Relaxed structures: VHf2SeS5

Hydrostatic pressure was applied to VHf2SeS5. The atoms and the lattice relaxed at each pressure.

VHf2SeS5 (Cm), spin-polarized, relaxed in rVV10:
{"group": "Cm", "cell": {"a": 6.216, "b": 10.733, "c": 5.865, "beta": 90.55}, "sites": [["Hf", "4b", 0.0068, 0.3309, 0.9916], ["S", "2a", 0.1744, 0.5, 0.752], ["S", "4b", 0.1555, 0.157, 0.7521], ["S", "4b", 0.3384, 0.3393, 0.2423], ["Se", "2a", 0.3168, 0, 0.2738], ["V", "2a", 0.0072, 0, 0.0023]]}

VHf2SeS5 (Cm), at 1 GPa, spin-polarized, relaxed in rVV10:
{"group": "Cm", "cell": {"a": 6.188, "b": 10.683, "c": 5.761, "beta": 90.53}, "sites": [["Hf", "4b", 0.0061, 0.3311, 0.9924], ["S", "2a", 0.1754, 0.5, 0.7469], ["S", "4b", 0.156, 0.1572, 0.7474], ["S", "4b", 0.339, 0.3395, 0.2474], ["Se", "2a", 0.3176, 0, 0.278], ["V", "2a", 0.0049, 0, 0.0008]]}

VHf2SeS5 (Cm), at 1 GPa, spin-polarized, relaxed in r2SCAN+rVV10:
{"group": "Cm", "cell": {"a": 6.125, "b": 10.625, "c": 5.766, "beta": 91.02}, "sites": [["Hf", "4b", 0.4931, 0.1699, 0.0092], ["S", "2a", 0.3243, 0, 0.2467], ["S", "4b", 0.1614, 0.1621, 0.7556], ["S", "4b", 0.3455, 0.3424, 0.2503], ["Se", "2a", 0.1838, 0.5, 0.7283], ["V", "2a", 0.4918, 0.5, 0.9947]]}

VHf2SeS5 (Cm), at 2 GPa, spin-polarized, relaxed in rVV10:
{"group": "Cm", "cell": {"a": 6.162, "b": 10.636, "c": 5.685, "beta": 90.52}, "sites": [["Hf", "4b", 0.0056, 0.3312, 0.9928], ["S", "2a", 0.1761, 0.5, 0.7429], ["S", "4b", 0.1563, 0.1574, 0.7438], ["S", "4b", 0.3393, 0.3397, 0.2514], ["Se", "2a", 0.3183, 0, 0.2812], ["V", "2a", 0.0032, 0, 0]]}

VHf2SeS5 (Cm), at 2 GPa, spin-polarized, relaxed in r2SCAN+rVV10:
{"group": "Cm", "cell": {"a": 6.101, "b": 10.58, "c": 5.675, "beta": 90.95}, "sites": [["Hf", "4b", 0.4937, 0.1698, 0.0084], ["S", "2a", 0.3237, 0, 0.2511], ["S", "4b", 0.1613, 0.1618, 0.7511], ["S", "4b", 0.3449, 0.3421, 0.2544], ["Se", "2a", 0.1834, 0.5, 0.7245], ["V", "2a", 0.4933, 0.5, 0.9964]]}

VHf2SeS5 (Cm), at 3 GPa, spin-polarized, relaxed in rVV10:
{"group": "Cm", "cell": {"a": 6.137, "b": 10.591, "c": 5.626, "beta": 90.5}, "sites": [["Hf", "4b", 0.0052, 0.3312, 0.993], ["S", "2a", 0.1767, 0.5, 0.7397], ["S", "4b", 0.1566, 0.1574, 0.7409], ["S", "4b", 0.3396, 0.3398, 0.2546], ["Se", "2a", 0.3186, 0, 0.2837], ["V", "2a", 0.002, 0, 0.9996]]}

VHf2SeS5 (Cm), at 3 GPa, spin-polarized, relaxed in r2SCAN+rVV10:
{"group": "Cm", "cell": {"a": 6.092, "b": 10.512, "c": 5.604, "beta": 90.45}, "sites": [["Hf", "4b", 0.0047, 0.3311, 0.9941], ["S", "2a", 0.1759, 0.5, 0.7431], ["S", "4b", 0.1579, 0.1582, 0.7435], ["S", "4b", 0.3391, 0.3394, 0.2522], ["Se", "2a", 0.3194, 0, 0.2792], ["V", "2a", 0.0013, 0, 0.9981]]}
